Relaxed structures: MgCo5Ga4

Films of MgCo5Ga4 with (110) faces were cut to different thicknesses. Each has the bulk's composition, and bare surfaces. The in-plane lattice was held at the bulk's, and all atoms relaxed.

MgCo5Ga4 (P4/mmm), relaxed in PBEsol:
{"group": "P4/mmm", "cell": {"a": 2.865, "c": 14.353}, "sites": [["Co", "1d", 0.5, 0.5, 0.5], ["Co", "2h", 0.5, 0.5, 0.1141], ["Co", "2h", 0.5, 0.5, 0.3053], ["Ga", "2g", 0, 0, 0.2035], ["Ga", "2g", 0, 0, 0.4015], ["Mg", "1a", 0, 0, 0]]}

The (110) surface of MgCo5Ga4 (P4/mmm), 4.1 Å film, spin-polarized, relaxed in PBEsol:
20
Lattice="14.3529 0 0 0 4.0522 0 0 0 15.0261" pbc="T T F"
Ga 3.323 2.026 6.041
Ga 11.03 2.026 6.041
Ga 5.891 2.026 6.141
Ga 8.462 2.026 6.141
Mg 0 2.026 6.424
Co 4.598 0 6.679
Co 7.176 0 6.705
Co 9.755 0 6.679
Co 2.137 0 6.934
Co 12.216 0 6.934
Co 2.137 2.026 8.092
Co 12.216 2.026 8.092
Co 4.598 2.026 8.347
Co 7.176 2.026 8.321
Co 9.755 2.026 8.347
Mg 0 0 8.602
Ga 5.891 0 8.885
Ga 8.462 0 8.885
Ga 3.323 0 8.986
Ga 11.03 0 8.986

The (110) surface of MgCo5Ga4 (P4/mmm), 4.1 Å film, spin-polarized, relaxed in r2SCAN (doubtful):
20
Lattice="14.3533 0 0 0 4.0607 0 0 0 15.0261" pbc="T T F"
Ga 3.323 2.03 5.961
Ga 5.909 2.03 6.039
Ga 8.444 2.03 6.039
Ga 11.03 2.03 5.961
Mg 0 2.03 6.435
Co 7.177 0 6.644
Co 4.648 0 6.686
Co 9.706 0 6.686
Co 2.215 0 6.895
Co 12.138 0 6.895
Co 2.215 2.03 8.131
Co 12.138 2.03 8.131
Co 4.648 2.03 8.34
Co 9.706 2.03 8.34
Co 7.177 2.03 8.382
Mg 0 0 8.591
Ga 5.909 0 8.987
Ga 8.444 0 8.987
Ga 3.323 0 9.065
Ga 11.03 0 9.065

The (110) surface of MgCo5Ga4 (P4/mmm), 6.1 Å film, spin-polarized, relaxed in PBEsol:
30
Lattice="14.3529 0 0 0 4.0522 0 0 0 17.0522" pbc="T T F"
Mg 0 2.026 6.281
Ga 3.038 2.026 6.344
Ga 5.811 2.026 6.32
Ga 8.542 2.026 6.32
Ga 11.315 2.026 6.344
Co 1.768 0 6.634
Co 4.439 0 6.589
Co 7.176 0 6.587
Co 9.914 0 6.589
Co 12.585 0 6.634
Mg 0 0 8.526
Ga 3.066 0 8.526
Ga 5.811 0 8.526
Ga 8.542 0 8.526
Ga 11.287 0 8.526
Co 1.682 2.026 8.526
Co 4.44 2.026 8.526
Co 7.176 2.026 8.526
Co 9.913 2.026 8.526
Co 12.671 2.026 8.526
Co 1.768 0 10.418
Co 12.585 0 10.418
Co 4.439 0 10.464
Co 7.176 0 10.465
Co 9.914 0 10.464
Ga 3.038 2.026 10.709
Ga 5.811 2.026 10.732
Ga 8.542 2.026 10.732
Ga 11.315 2.026 10.709
Mg 0 2.026 10.772

The (110) surface of MgCo5Ga4 (P4/mmm), 6.1 Å film, spin-polarized, relaxed in r2SCAN (doubtful):
30
Lattice="14.3533 0 0 0 4.0607 0 0 0 17.0522" pbc="T T F"
Mg 0 2.03 6.268
Ga 3.115 2.03 6.34
Ga 5.823 2.03 6.32
Ga 8.53 2.03 6.32
Ga 11.238 2.03 6.34
Co 4.505 0 6.516
Co 7.177 0 6.529
Co 9.848 0 6.516
Co 1.752 0 6.637
Co 12.601 0 6.637
Mg 0 0 8.526
Ga 3.183 0 8.526
Ga 5.832 0 8.526
Ga 8.521 0 8.526
Ga 11.171 0 8.526
Co 1.71 2.03 8.526
Co 4.488 2.03 8.526
Co 7.177 2.03 8.526
Co 9.865 2.03 8.526
Co 12.643 2.03 8.526
Co 1.752 0 10.415
Co 12.601 0 10.415
Co 4.505 0 10.536
Co 7.177 0 10.523
Co 9.848 0 10.536
Ga 3.115 2.03 10.712
Ga 5.823 2.03 10.732
Ga 8.53 2.03 10.732
Ga 11.238 2.03 10.712
Mg 0 2.03 10.784

The (110) surface of MgCo5Ga4 (P4/mmm), 8.1 Å film, spin-polarized, relaxed in PBEsol:
40
Lattice="14.3529 0 0 0 4.0522 0 0 0 19.0783" pbc="T T F"
Mg 0 2.026 6.178
Ga 3.069 2.026 6.264
Ga 5.801 2.026 6.31
Ga 8.551 2.026 6.31
Ga 11.284 2.026 6.264
Co 4.406 0 6.639
Co 7.176 0 6.638
Co 9.947 0 6.639
Co 1.81 0 6.654
Co 12.543 0 6.654
Co 1.64 2.026 8.334
Co 12.713 2.026 8.334
Mg 0 0 8.537
Co 4.407 2.026 8.499
Co 7.176 2.026 8.514
Co 9.945 2.026 8.499
Ga 2.97 0 8.649
Ga 5.785 0 8.566
Ga 8.568 0 8.566
Ga 11.382 0 8.649
Ga 2.97 2.026 10.429
Ga 11.382 2.026 10.429
Mg 0 2.026 10.541
Ga 5.785 2.026 10.512
Ga 8.568 2.026 10.512
Co 4.407 0 10.579
Co 7.176 0 10.564
Co 9.945 0 10.579
Co 1.64 0 10.745
Co 12.713 0 10.745
Co 1.81 2.026 12.424
Co 4.406 2.026 12.439
Co 7.176 2.026 12.44
Co 9.947 2.026 12.439
Co 12.543 2.026 12.424
Ga 3.069 0 12.814
Ga 5.801 0 12.769
Ga 8.551 0 12.769
Ga 11.284 0 12.814
Mg 0 0 12.901
